Relaxed structures: CdSnBi2

In CdSnBi2, a fraction x of the Sn atoms was replaced by Pb. Every composition used one cell of 8 atoms with 2 of these sites, and the atoms and the lattice relaxed.

CdSnBi2 (I-42d), relaxed in MS-B86bl (VASP):
{"group": "I-42d", "cell": {"a": 6.773, "c": 13.419}, "sites": [["Bi", "8d", 0.2457, 0.75, 0.125], ["Cd", "4a", 0, 0, 0], ["Sn", "4b", 0, 0, 0.5]]}

CdSnBi2 (I-42d), relaxed in HISS (our DFT code):
{"group": "I-42d", "cell": {"a": 6.716, "c": 13.252}, "sites": [["Bi", "8d", 0.249, 0.75, 0.125], ["Cd", "4a", 0, 0, 0], ["Sn", "4b", 0, 0, 0.5]]}

CdSnBi2 (I-42d), relaxed in HSE06 (our DFT code):
{"group": "I-42d", "cell": {"a": 6.761, "c": 13.352}, "sites": [["Bi", "8d", 0.2485, 0.75, 0.125], ["Cd", "4a", 0, 0, 0], ["Sn", "4b", 0, 0, 0.5]]}

CdSnBi2 (I-42d), relaxed in LDA (CP2K):
{"group": "I-42d", "cell": {"a": 6.629, "c": 13.11}, "sites": [["Bi", "8d", 0.2461, 0.75, 0.125], ["Cd", "4a", 0, 0, 0], ["Sn", "4b", 0, 0, 0.5]]}

Cd2SnPbBi4 (I-4), relaxed in PBEsol (our DFT code):
{"group": "I-4", "cell": {"a": 6.74, "c": 13.457}, "sites": [["Bi", "8g", 0.2394, 0.7441, 0.1227], ["Cd", "2a", 0, 0, 0], ["Cd", "2c", 0, 0.5, 0.25], ["Pb", "2d", 0, 0.5, 0.75], ["Sn", "2b", 0, 0, 0.5]]}

Cd2SnPbBi4 (I-4), relaxed in MS-B86bl (VASP):
{"group": "I-4", "cell": {"a": 6.8, "c": 13.571}, "sites": [["Bi", "8g", 0.2407, 0.7442, 0.1227], ["Cd", "2a", 0, 0, 0], ["Cd", "2c", 0, 0.5, 0.25], ["Pb", "2d", 0, 0.5, 0.75], ["Sn", "2b", 0, 0, 0.5]]}

Cd2SnPbBi4 (I-4), relaxed in HISS (our DFT code):
{"group": "I-4", "cell": {"a": 6.744, "c": 13.413}, "sites": [["Bi", "8g", 0.2442, 0.7445, 0.1228], ["Cd", "2a", 0, 0, 0], ["Cd", "2c", 0, 0.5, 0.25], ["Pb", "2d", 0, 0.5, 0.75], ["Sn", "2b", 0, 0, 0.5]]}

Cd2SnPbBi4 (I-4), relaxed in HSE06 (our DFT code):
{"group": "I-4", "cell": {"a": 6.789, "c": 13.516}, "sites": [["Bi", "8g", 0.2437, 0.7443, 0.1227], ["Cd", "2a", 0, 0, 0], ["Cd", "2c", 0, 0.5, 0.25], ["Pb", "2d", 0, 0.5, 0.75], ["Sn", "2b", 0, 0, 0.5]]}

Cd2SnPbBi4 (I-4), relaxed in LDA (CP2K):
{"group": "I-4", "cell": {"a": 6.648, "c": 13.217}, "sites": [["Bi", "8g", 0.2424, 0.7457, 0.1233], ["Cd", "2a", 0, 0, 0], ["Cd", "2c", 0, 0.5, 0.25], ["Pb", "2d", 0, 0.5, 0.75], ["Sn", "2b", 0, 0, 0.5]]}

CdPbBi2 (I-42d), relaxed in PBEsol (our DFT code):
{"group": "I-42d", "cell": {"a": 6.771, "c": 13.589}, "sites": [["Bi", "8d", 0.2343, 0.75, 0.125], ["Cd", "4a", 0, 0, 0], ["Pb", "4b", 0, 0, 0.5]]}

CdPbBi2 (I-42d), relaxed in MS-B86bl (VASP):
{"group": "I-42d", "cell": {"a": 6.835, "c": 13.694}, "sites": [["Bi", "8d", 0.2358, 0.75, 0.125], ["Cd", "4a", 0, 0, 0], ["Pb", "4b", 0, 0, 0.5]]}

CdPbBi2 (I-42d), relaxed in HSE06 (our DFT code):
{"group": "I-42d", "cell": {"a": 6.822, "c": 13.656}, "sites": [["Bi", "8d", 0.2386, 0.75, 0.125], ["Cd", "4a", 0, 0, 0], ["Pb", "4b", 0, 0, 0.5]]}

CdPbBi2 (I-42d), relaxed in LDA (CP2K):
{"group": "I-42d", "cell": {"a": 6.671, "c": 13.31}, "sites": [["Bi", "8d", 0.2386, 0.75, 0.125], ["Cd", "4a", 0, 0, 0], ["Pb", "4b", 0, 0, 0.5]]}
